Relaxed structures: MnFe2Co

Films of MnFe2Co with (010) faces were cut to different thicknesses. Each has the bulk's composition, and bare surfaces. Indices refer to the conventional cell of the ordered crystal (Cmmm). The in-plane lattice was held at the bulk's, and all atoms relaxed.

The (010) surface of MnFe2Co (Cmmm), 3.9 Å film, spin-polarized, relaxed in PBEsol (GPAW) (doubtful):
8
Lattice="7.9472 0 0 0 2.7665 0 0 0 14.9713" pbc="T T F"
Fe 1.959 1.383 6.44
Fe 5.988 1.383 6.44
Co 0 0 6.557
Mn 3.974 0 6.669
Mn 3.974 1.383 8.302
Co 0 1.383 8.414
Fe 1.959 0 8.532
Fe 5.988 0 8.532
